Relaxed structures: Rh3Al4

One point defect at a time was put into Rh3Al4: Al vacancy (13-fold site); Rh vacancy (11-fold site); H interstitial. The perfect cell has 28 atoms. Its lattice was held, and the atoms relaxed.

A neutral Al vacancy (13-fold site) in Rh3Al4 (R-3m), 28-atom cell, relaxed in r2SCAN:
{"group": "R3m", "cell": {"a": 8.374, "c": 20.208}, "sites": [["Al", "3a", 0, 0, 0.1289], ["Al", "3a", 0, 0, 0.6201], ["Al", "3a", 0, 0, 0.8712], ["Al", "9b", 0.0002, 0.5001, 0.8712], ["Al", "9b", 0.0021, 0.501, 0.1276], ["Al", "9b", 0.1669, 0.3338, 0.7145], ["Al", "9b", 0.1676, 0.3351, 0.9533], ["Rh", "3a", 0, 0, 0.2539], ["Rh", "3a", 0, 0, 0.7484], ["Rh", "3a", 0, 0, 0.9993], ["Rh", "9b", 0.1669, 0.3338, 0.3329], ["Rh", "9b", 0.167, 0.334, 0.585], ["Rh", "9b", 0.1685, 0.337, 0.0812]]}

A neutral Al vacancy (13-fold site) in Rh3Al4 (R-3m), 28-atom cell, relaxed in PBEsol:
{"group": "R3m", "cell": {"a": 8.36, "c": 20.153}, "sites": [["Al", "3a", 0, 0, 0.1197], ["Al", "3a", 0, 0, 0.371], ["Al", "3a", 0, 0, 0.629], ["Al", "9b", 0.0011, 0.5005, 0.3711], ["Al", "9b", 0.0038, 0.5019, 0.6276], ["Al", "9b", 0.1669, 0.3338, 0.2148], ["Al", "9b", 0.1677, 0.3353, 0.4532], ["Rh", "3a", 0, 0, 0.2481], ["Rh", "3a", 0, 0, 0.4993], ["Rh", "3a", 0, 0, 0.7544], ["Rh", "9b", 0.1669, 0.3338, 0.8329], ["Rh", "9b", 0.167, 0.334, 0.0853], ["Rh", "9b", 0.1687, 0.3375, 0.5807]]}

A neutral Rh vacancy (11-fold site) in Rh3Al4 (R-3m), 28-atom cell, relaxed in r2SCAN:
{"group": "R3m", "cell": {"a": 8.374, "c": 20.208}, "sites": [["Al", "3a", 0, 0, 0.1232], ["Al", "3a", 0, 0, 0.3765], ["Al", "3a", 0, 0, 0.6212], ["Al", "3a", 0, 0, 0.871], ["Al", "9b", 0.0004, 0.5002, 0.3813], ["Al", "9b", 0.1674, 0.3348, 0.4619], ["Al", "9b", 0.1689, 0.3377, 0.9547], ["Al", "9b", 0.179, 0.3579, 0.2043], ["Rh", "3a", 0, 0, 0.7478], ["Rh", "3a", 0, 0, 0.9984], ["Rh", "9b", 0.0017, 0.5009, 0.7491], ["Rh", "9b", 0.0039, 0.502, 0.9987], ["Rh", "9b", 0.1675, 0.3351, 0.5863]]}

A neutral Rh vacancy (11-fold site) in Rh3Al4 (R-3m), 28-atom cell, relaxed in PBEsol:
{"group": "R3m", "cell": {"a": 8.36, "c": 20.153}, "sites": [["Al", "3a", 0, 0, 0.1254], ["Al", "3a", 0, 0, 0.3767], ["Al", "3a", 0, 0, 0.6206], ["Al", "3a", 0, 0, 0.8712], ["Al", "9b", 0.1667, 0.3334, 0.715], ["Al", "9b", 0.1673, 0.3345, 0.462], ["Al", "9b", 0.17, 0.3399, 0.9536], ["Al", "9b", 0.1769, 0.3538, 0.2042], ["Rh", "3a", 0, 0, 0.7477], ["Rh", "3a", 0, 0, 0.9988], ["Rh", "9b", 0.0012, 0.5006, 0.7485], ["Rh", "9b", 0.0029, 0.5015, 0.999], ["Rh", "9b", 0.1675, 0.3351, 0.5866]]}

A neutral H interstitial in Rh3Al4 (R-3m), 28-atom cell, relaxed in r2SCAN:
29
Lattice="-4.1869 -2.4173 6.736 4.1869 -2.4173 6.736 0 4.8346 6.736" pbc="T T T"
Al 0.002 0.097 2.617
Rh -0.017 0.017 5.109
Al -2.11 -1.195 5.751
Al 2.074 -1.186 5.77
Al -0.019 2.433 5.759
Rh -0.027 -2.397 6.746
Rh 4.167 -2.4 6.737
Rh 2.042 1.243 6.767
Al -0.025 0.014 7.71
Rh -2.114 -1.192 8.361
Rh 2.072 -1.193 8.367
Rh -0.038 2.444 8.391
Al -0.017 -2.403 9.351
Al -2.173 1.165 9.353
Al 2.093 1.214 9.351
H -1.118 3.067 9.401
Al -2.097 -1.202 10.877
Al 2.069 -1.199 10.866
Al 0.021 2.41 10.918
Rh -2.112 1.221 11.845
Rh 2.078 1.222 11.836
Rh -0.026 -2.398 11.853
Al -0.025 0.013 12.506
Rh 2.073 -1.193 13.473
Al -0.031 -2.395 14.427
Al -2.115 1.23 14.446
Al 2.049 1.239 14.388
Rh -0.02 0.018 15.103
Al -0.017 0.023 17.602

A neutral H interstitial in Rh3Al4 (R-3m), 28-atom cell, relaxed in PBEsol:
29
Lattice="-4.1801 -2.4134 6.7178 4.1801 -2.4134 6.7178 0 4.8267 6.7178" pbc="T T T"
Al 0.004 0.097 2.611
Rh -0.015 0.016 5.101
Al -2.106 -1.193 5.729
Al 2.071 -1.185 5.75
Al -0.018 2.428 5.738
Rh -0.027 -2.393 6.728
Rh 4.162 -2.397 6.718
Rh 2.038 1.241 6.749
Al -0.024 0.016 7.696
Rh -2.11 -1.191 8.332
Rh 2.069 -1.192 8.339
Rh -0.041 2.442 8.365
Al -0.016 -2.4 9.327
Al -2.168 1.162 9.329
Al 2.09 1.212 9.326
H -1.135 3.073 9.379
Al -2.093 -1.2 10.846
Al 2.066 -1.197 10.835
Al 0.024 2.404 10.887
Rh -0.025 -2.394 11.826
Rh -2.108 1.219 11.819
Rh 2.076 1.219 11.809
Al -0.024 0.013 12.468
Rh 2.07 -1.192 13.436
Al -0.03 -2.391 14.393
Al -2.112 1.227 14.414
Al 2.045 1.237 14.351
Rh -0.019 0.017 15.057
Al -0.016 0.023 17.553
